Relaxed structures: Eu2STe

Films of Eu2STe with (110) faces were cut to different thicknesses. Each has the bulk's composition, and bare surfaces. Indices refer to the conventional cell of the ordered crystal (P4/mmm). On the cubic axes of the simpler crystal in which S and Te aren't told apart, (110) is of the type {100}. The in-plane lattice was held at the bulk's, and all atoms relaxed.

The (110) surface of Eu2STe (P4/mmm), 6.2 Å film, spin-polarized, relaxed in PBE (VASP):
8
Lattice="6.2312 0 0 0 6.2182 0 0 0 16.1091" pbc="T T F"
Te 3.116 0 6.078
Eu 0 0 6.676
S 0 3.109 6.662
Eu 3.116 3.109 6.684
S 0 0 9.447
Eu 3.116 0 9.425
Eu 0 3.109 9.433
Te 3.116 3.109 10.031
